Relaxed structures from a DFT study of Mg on Ba's site in BaTiO3 (P4mm)

They can include metastable forms and reference structures, such as a clean host or a free molecule. Learned potentials proposed many of the starting structures, and made any amorphous part.

A periodic cell (Ba11MgO36Ti12, charge +4), relaxed in HSE06:
60
Lattice="-3.972 -7.944 -4.1134 3.972 -7.944 4.1134 -7.944 3.972 4.1134" pbc="T T T"
Ti -5.823 -5.897 -2.174
O -3.912 -9.946 -1.974
O -5.926 -7.969 -2
O -1.926 -7.955 -1.988
O -3.92 -5.957 -2.042
O -7.934 -5.914 -2.024
Ti -2.084 -9.866 -1.833
Ba -3.925 -3.976 -0.072
O -1.999 -9.936 0.007
Ba -3.983 -7.887 -0.038
Ba -7.938 -4.005 0.017
O -5.942 -2.044 0.024
O -1.889 -13.978 0.121
O -1.968 -5.973 0.114
O -5.934 -5.95 0.116
O -1.883 -1.885 0.053
O -5.957 -10.013 0.289
Ti -1.971 -1.867 1.837
Ti -6.021 -5.889 1.91
Ti -2.071 -5.835 1.911
Ti -5.952 -2.087 1.875
Ti -9.91 -2.047 1.887
Ti 1.849 -9.923 1.962
Ti -5.991 -9.709 2.049
O -9.859 -7.931 2.037
O -7.896 -5.934 2.043
O -1.942 -3.99 2.046
O -3.917 -1.99 2.021
O -5.891 -0.053 2.012
O -1.945 -11.98 2.053
O -3.973 -10.048 2.148
Ti -2.102 -9.881 2.074
O 0.044 -9.936 2.065
O -2.013 -8.078 2.095
O -5.964 -7.919 2.112
O -3.932 -5.958 2.094
O 0.079 -5.968 2.068
O -5.919 -3.959 2.067
O -7.866 -1.996 2.055
O -9.821 0.054 2.089
O 2.084 -7.926 2.189
O -7.816 -10.114 2.295
Mg 3.372 -7.485 3.702
O -6.139 2.152 3.919
Ba 0.037 -7.964 3.971
Ba 0.017 -3.971 4.033
Ba -3.969 -3.923 4.041
Ba -7.95 -7.902 4.094
Ba -3.996 -7.92 4.074
Ba -7.944 -3.929 4.093
Ba -7.967 -0.018 4.085
Ba -3.925 -0.039 4.065
O -5.891 -9.967 4.21
O -1.945 -5.927 4.2
O -5.89 -1.983 4.204
O -5.879 -5.908 4.282
Ti -1.748 -6.256 5.947
Ti -6.037 -1.918 5.994
O -3.703 -5.734 6.352
O -3.038 -4.903 7.325

A periodic cell (Ba11MgO36Ti12, charge +3, net moment 1 μB), relaxed in HSE06:
60
Lattice="-3.972 -7.944 -4.1134 3.972 -7.944 4.1134 -7.944 3.972 4.1134" pbc="T T T"
Ti -5.819 -5.946 -2.208
O -1.935 -7.953 -1.971
O -3.929 -5.958 -2.004
O -3.902 -9.926 -1.93
Ti -2.088 -9.801 -1.863
O -5.961 -7.939 -1.897
Ba -3.944 -3.949 -0.073
O -1.979 -9.93 0.038
Ba -3.981 -7.856 -0.012
Ba -7.931 -3.991 -0.024
O -1.825 -14.107 0.095
O -1.953 -5.952 0.141
O -5.942 -5.92 0.128
O -5.955 -2.033 0.053
O -1.814 -1.769 0.109
O -5.956 -10.007 0.226
Ti -6.041 -5.866 1.923
Ti -2.066 -5.797 1.935
Ti -9.932 -1.974 1.896
Ti -5.988 -2.039 1.883
Ti -1.99 -1.831 1.897
O -1.958 -12.019 2.015
Ti -2.038 -9.88 2.011
Ti -5.966 -9.725 2
O -1.938 -3.965 2.045
O -3.902 -1.963 2.024
O -5.93 -0.026 2.022
O -3.989 -10.059 2.118
O 0.02 -9.956 2.079
O -2.008 -8.086 2.099
O -9.849 -7.979 2.084
O -5.979 -7.935 2.082
O 0.085 -5.962 2.091
O -7.893 -5.926 2.065
O -3.918 -5.947 2.101
O -5.925 -3.944 2.088
O -7.872 -1.985 2.076
O -9.879 0.018 2.099
O -7.76 -10.244 2.274
O -6.549 3.112 3.363
Ba 0.021 -7.946 4.003
Ba -3.989 -3.917 4.035
Ba -3.97 0.028 4.048
Ba -7.958 -7.948 4.075
Ba -3.987 -7.916 4.051
Ba 0.03 -3.976 4.058
Ba -7.948 -3.903 4.106
Ba -7.979 0.051 4.065
O -6.044 2.062 4.121
O -5.881 -9.911 4.243
O -5.965 -5.951 4.204
O -1.961 -5.894 4.181
O -5.893 -1.96 4.22
Ti -1.914 -6.171 5.962
Ti -6.043 -5.949 5.998
Ti -6.036 -1.91 6.012
O -3.924 -5.945 6.124
O -0.093 -5.887 6.18
O -5.896 -4.006 6.209
Mg -4.505 -3.787 7.656

A periodic cell (Ba11MgO36Ti12, charge +2), relaxed in DD-RSH-CAM:
60
Lattice="-3.972 -7.944 -4.1134 3.972 -7.944 4.1134 -7.944 3.972 4.1134" pbc="T T T"
O -4.051 -6.069 -2.121
O -3.978 -9.951 -1.984
O -1.945 -7.968 -1.993
O -1.984 -3.916 -2.009
Ti -6.089 -5.924 -1.817
Ba -4.009 -7.97 -0.014
Ba -0.042 -7.962 -0.041
Ba -8.016 -3.945 -0.026
Ba -3.985 -3.913 -0.026
Ba -0.056 -3.906 -0.049
O -5.967 -5.963 0.063
O -2.048 -5.954 0.07
O -5.965 -1.98 0.12
O -2.017 -1.938 0.142
O -5.965 -9.99 0.203
O -2.006 -9.941 0.154
O -9.912 -5.998 0.168
O -0.845 -14.285 0.804
Ti -2.062 -9.854 1.939
Ti -10.053 -5.868 1.918
Ti -2.071 -5.888 1.872
Ti -9.804 -2.02 1.906
Ti -5.911 -1.975 1.915
Ti -1.961 -1.859 1.907
O -3.93 -13.903 2.043
Ti -6.003 -9.916 1.974
Ti -6.056 -5.941 2.008
O -1.982 -12.029 2.086
O -7.953 -9.984 2.136
O -3.961 -9.964 2.115
O 0.045 -9.896 2.103
O -1.998 -7.99 2.094
O -5.961 -7.936 2.107
O -7.878 -5.973 2.1
O -3.939 -5.968 2.076
O 0.036 -5.998 2.113
O -5.975 -4.001 2.07
O -1.99 -4.028 2.071
O -7.989 -1.991 2.081
O -4.044 -2.008 2.075
O -6.015 0.028 2.106
O 1.974 -4.075 2.164
O -6.084 -11.898 2.263
O 2.082 -7.841 2.254
O -2.114 -0.09 2.276
Ba -3.982 -7.922 4.044
Ba -3.973 -3.975 3.971
Ba -7.965 -7.939 4.079
Ba -0.027 -7.935 4.058
Ba -0.065 -3.945 4.068
O -6 -1.999 4.141
Ba -4.031 -0.032 4.132
O -5.947 -5.912 4.246
O -5.935 -9.893 4.266
O -2.033 -5.92 4.319
Ti -6.045 -1.959 5.901
Ti -6.031 -5.989 6.073
Ti -2.095 -5.964 6.091
O -3.982 -5.816 6.326
Mg -4.032 -3.842 7.233

A periodic cell (Ba11MgO36Ti12), relaxed in DD-RSH-CAM:
60
Lattice="-3.972 -7.944 -4.1134 3.972 -7.944 4.1134 -7.944 3.972 4.1134" pbc="T T T"
Ti -5.906 -6.013 -2.196
O -1.968 -11.947 -1.988
O -3.958 -9.955 -1.958
O -5.981 -7.931 -1.958
O -1.958 -7.945 -1.961
O -7.97 -5.944 -1.992
O -3.962 -5.929 -1.962
O -1.965 -3.941 -1.996
Ba -3.984 -7.946 -0.043
Ba -7.97 -3.984 -0.044
Ba -3.981 -3.971 -0.032
O -5.962 -1.977 0.149
O -1.979 -1.982 0.144
O -1.992 -13.892 0.163
O -5.966 -9.937 0.201
O -1.989 -9.927 0.18
O -9.93 -5.966 0.157
O -5.963 -5.968 0.171
O -1.983 -5.968 0.163
Ti -6.01 -5.954 1.945
Ti -2.014 -5.974 1.939
Ti -10.002 -5.904 1.911
Ti -9.985 -2.045 1.913
Ti -5.992 -1.989 1.929
Ti -1.96 -1.948 1.899
Ti -1.996 -9.953 1.955
Ti -5.946 -9.904 1.976
O -1.972 -11.892 2.125
O -3.985 -9.947 2.133
O 0.026 -9.907 2.122
O -5.975 -7.967 2.139
O -1.988 -7.938 2.13
O -7.92 -5.954 2.118
O -3.953 -5.964 2.115
O 0.035 -5.983 2.121
O -5.95 -3.971 2.109
O -1.969 -3.974 2.106
O -7.919 -1.991 2.111
O -3.961 -1.972 2.1
O -5.978 0.019 2.122
O -6.054 -11.92 2.205
O -7.932 -10.031 2.202
O 2.091 -7.943 2.195
Ba -3.961 -3.956 3.946
Ba -7.96 -7.967 4.074
Ba -3.974 -7.935 4.084
Ba 0.029 -7.944 4.071
Ba -7.946 -3.973 4.078
Ba -0.005 -3.973 4.077
Ba -7.961 0.019 4.068
Ba -3.983 -0.005 4.078
O -5.948 -9.925 4.272
O -5.943 -5.943 4.279
O -1.99 -5.942 4.288
O -5.94 -1.997 4.281
Ti -5.989 -5.995 6.066
Ti -1.952 -5.985 6.072
Ti -5.998 -1.953 6.068
O -3.969 -5.861 6.301
Mg -3.978 -3.98 7.045

A periodic cell (Ba11MgO36Ti12, charge +1, net moment 1 μB), relaxed in DD-RSH-CAM:
60
Lattice="-3.972 -7.944 -4.1134 3.972 -7.944 4.1134 -7.944 3.972 4.1134" pbc="T T T"
Ti -5.955 -5.81 -2.203
O -1.969 -11.926 -2.007
O -3.98 -9.929 -1.97
O -5.942 -7.951 -2.006
O -1.963 -7.938 -1.957
O -7.915 -5.983 -1.976
O -4.003 -5.961 -1.971
O -1.983 -3.962 -2.007
Ba -4 -7.945 -0.011
Ba -8 -3.973 -0.031
Ba -3.999 -3.982 -0.037
O -1.983 -2.056 0.117
O -2.013 -13.823 0.156
O -5.959 -9.94 0.204
O -1.998 -9.914 0.19
O -9.928 -5.962 0.159
O -5.963 -5.963 0.17
O -1.989 -5.981 0.164
O -5.948 -1.972 0.155
Ti -6.026 -5.955 1.944
Ti -2.03 -6.006 1.936
Ti -10.031 -5.893 1.907
Ti -10.029 -2.055 1.907
Ti -1.982 -2.119 1.874
Ti -6.029 -1.99 1.933
Ti -5.956 -9.909 1.975
Ti -2.009 -9.885 1.958
O -1.982 -11.901 2.132
O -3.967 -9.936 2.144
O 0.019 -9.906 2.119
O -5.971 -7.954 2.14
O -1.982 -7.949 2.131
O -3.928 -5.971 2.12
O 0.035 -5.992 2.118
O -7.911 -5.938 2.117
O -5.921 -3.951 2.104
O -1.962 -3.99 2.106
O -7.902 -1.995 2.1
O -3.868 -1.926 2.113
O -5.966 0.016 2.138
O -6.033 -11.927 2.2
O -7.92 -10.032 2.208
O 2.103 -7.945 2.227
Ba -7.952 -7.94 4.047
Ba -3.984 -3.965 3.969
Ba -7.95 -0.007 4.042
Ba -3.998 -7.931 4.102
Ba 0.045 -7.948 4.078
Ba -7.932 -3.971 4.072
Ba -0.022 -3.955 4.072
Ba -4.006 -0.011 4.136
O -5.962 -9.93 4.275
O -1.973 -5.955 4.293
O -5.944 -5.936 4.289
O -5.933 -2.002 4.292
Ti -6.002 -6.006 6.083
Ti -1.966 -6.001 6.072
Ti -6.014 -1.956 6.087
O -3.944 -5.87 6.296
Mg -3.958 -3.985 7.06

A periodic cell (Ba11MgO36Ti12, charge +4), relaxed in DD-RSH-CAM:
60
Lattice="-3.972 -7.944 -4.1134 3.972 -7.944 4.1134 -7.944 3.972 4.1134" pbc="T T T"
Ti -5.81 -5.912 -2.171
O -3.908 -9.953 -1.975
O -5.93 -7.991 -1.988
O -1.921 -7.948 -1.982
O -7.935 -5.963 -2.036
O -3.914 -5.969 -2.027
Ti -2.073 -9.893 -1.794
Ba -3.916 -3.984 -0.075
Ba 0.002 -11.871 0.008
O -2.001 -9.94 0.01
Ba -3.981 -7.893 -0.025
Ba -7.928 -4.018 0.006
O -5.939 -2.048 0.018
O -1.866 -13.984 0.136
O -5.938 -5.96 0.141
O -1.96 -5.97 0.142
O -1.899 -1.91 0.054
O -5.95 -10.024 0.338
Ti -1.943 -1.876 1.821
Ti -6.019 -5.891 1.924
Ti -2.07 -5.824 1.934
Ti -9.901 -2.092 1.885
Ti -5.927 -2.093 1.87
Ti 1.851 -9.931 1.96
O -9.87 -7.898 2.04
O -7.906 -5.93 2.049
O -7.878 -2.001 2.039
O -3.933 -1.999 2.022
O -5.892 -0.071 2.007
O -1.95 -12.005 2.064
Ti -2.091 -9.877 2.116
O 0.04 -9.924 2.073
Ti -5.984 -9.688 2.079
O -2.011 -8.087 2.105
O -5.951 -7.904 2.133
O 0.092 -5.952 2.072
O -3.926 -5.944 2.104
O -5.928 -3.958 2.062
O -1.941 -3.985 2.055
O -3.968 -10.028 2.173
O 2.106 -7.895 2.196
O -7.828 -10.052 2.286
Mg 3.418 -7.417 3.657
O -6.168 2.236 3.771
Ba 0.072 -7.964 3.966
Ba -3.974 -3.918 4.045
Ba -4.004 -7.909 4.091
Ba 0.014 -3.973 4.054
Ba -7.94 -3.924 4.102
Ba -3.905 -0.065 4.074
Ba -7.974 -0.012 4.069
O -5.912 -9.996 4.203
O -1.934 -5.933 4.195
O -5.903 -1.969 4.214
O -5.901 -5.891 4.286
Ti -1.738 -6.286 5.938
Ti -6.037 -1.912 5.994
O -5.861 -7.862 6.193
O -3.763 -5.797 6.283
O -3.135 -4.901 7.194

A periodic cell (Ba11MgO36Ti12, charge +3, net moment 1 μB), relaxed in DD-RSH-CAM:
60
Lattice="-3.972 -7.944 -4.1134 3.972 -7.944 4.1134 -7.944 3.972 4.1134" pbc="T T T"
Ti -5.804 -5.949 -2.217
O -1.941 -7.951 -1.976
O -3.922 -5.951 -2.01
O -3.898 -9.928 -1.949
Ti -2.101 -9.767 -1.885
O -5.952 -7.945 -1.925
Ba -3.962 -3.955 -0.07
O -1.999 -9.914 0.023
Ba -0.02 -7.864 -0.021
Ba -3.985 -7.839 -0.017
Ba -7.96 -4.008 -0.034
Ba -0.04 -3.941 -0.018
O -1.801 -14.102 0.088
O -5.94 -5.922 0.149
O -5.959 -2.041 0.058
O -1.878 -1.852 0.117
O -1.96 -5.944 0.166
O -5.942 -9.991 0.253
Ti -6.06 -5.855 1.934
Ti -6.001 -2.033 1.87
Ti -9.924 -1.945 1.876
Ti -2.006 -1.848 1.883
O -1.958 -12.027 1.999
Ti -2.06 -9.876 1.986
Ti -5.96 -9.699 2.011
Ti -2.069 -5.799 1.953
O -3.902 -1.976 2.043
O -5.923 -0.052 2.042
O -3.976 -10.037 2.124
O 0.01 -9.95 2.071
O -2.007 -8.093 2.102
O -9.867 -7.981 2.076
O -5.965 -7.918 2.09
O 0.094 -5.993 2.117
O -7.903 -5.924 2.056
O -3.912 -5.936 2.116
O -1.933 -3.975 2.071
O -5.933 -3.942 2.09
O -7.883 -1.99 2.07
O -9.89 0.002 2.08
O -7.759 -10.177 2.263
Ba 0.028 -7.961 4.011
Ba -3.964 -7.908 4.035
Ba -3.985 -3.911 4.04
O -6.059 2.086 4.036
Ba -7.967 -7.919 4.063
Ba 0.009 -3.972 4.066
Ba -3.958 0.011 4.053
O -5.879 -9.886 4.229
O -5.986 -5.941 4.209
O -1.973 -5.883 4.253
O -5.904 -1.982 4.255
Ti -1.855 -6.185 6.027
Ti -6.082 -5.949 5.997
Ti -6.032 -1.898 6.036
O -3.986 -6.112 6.142
O -0.048 -5.943 6.167
O -5.816 -4.056 6.251
O -2.532 -4.756 7.341
Mg -4.414 -3.686 7.652
